Crystal record: Fe6In5Pb (Immm)

Fe6In5Pb was modelled from FeSn (P6/mmm) by replacing Sn by In, then replacing 16.7% of the In by Pb in an ordered pattern.

Method
r2SCAN: meta-GGA DFT, gave the structure
HISS: hybrid DFT, at the r2SCAN geometry
PBEsol: plane-wave DFT, relaxed for itself

Computing times, on virtual CPUs of a shared AMD EPYC server
Method | k-points | One run
r2SCAN | 7×7×7 | 2.9 min on 2 CPUs
PBEsol | 7×7×7 | 1.7 min on 2 CPUs
HISS | 7×7×7 | 2.3 min on 16 CPUs
One run is the wall time to compute the 12-atom cell from scratch, at fixed geometry with those k-points, plus any analysis of its bands, orbitals and charges, which differs between methods.

r2SCAN tends to overstate a metal's moments. HISS tends to make a metal's bands too wide and its moments too large, so a GGA is often nearer to measurement. HISS is a doubly range-separated hybrid on PBE, with exact exchange only at middle range. The spins were started parallel, and another order may lie lower.

Structure
The crystal is orthorhombic (Immm). Its primitive cell in fractional coordinates:
a, b, c = 5.33, 7.03, 7.03 Å; α, β, γ = 81.96°, 112.27°, 112.27°
Fe 0.5 0 0
Fe 0 0.5 0.5
Fe 0.2529 0.2511 0.7489
Fe 0.7471 0.7489 0.2511
Fe 0.7471 0.2511 0.7489
Fe 0.2529 0.7489 0.2511
Pb 0 0 0
In 0.5 0.5 0.5
In 0.2492 0.5825 0.9159
In 0.7508 0.0841 0.4175
In 0.7508 0.4175 0.0841
In 0.2492 0.9159 0.5825

Properties
Method | Formation energy (eV/atom) | Spin moment per atom (μB) | Volume per atom (Å³) | Bulk modulus (GPa)
r2SCAN | 0.101 | 1.20 | 18.80 | n/a
HISS | n/a | 1.30 | n/a | n/a
PBEsol | 0.114 | 0.93 | 17.55 | 114

It has no band gap in r2SCAN, and the states at the Fermi level are mainly Fe d. It has none in HISS either. The machine-learned potential PET-OMat-S disagrees on the bulk modulus, giving 78 GPa.

Stability
At 0 K, r2SCAN finds no imaginary vibration at the zone centre, though the machine-learned potential PET-OMat-S finds it unstable, with imaginary vibration at the zone centre (down to 39i cm⁻¹). In r2SCAN it is unstable against its elements.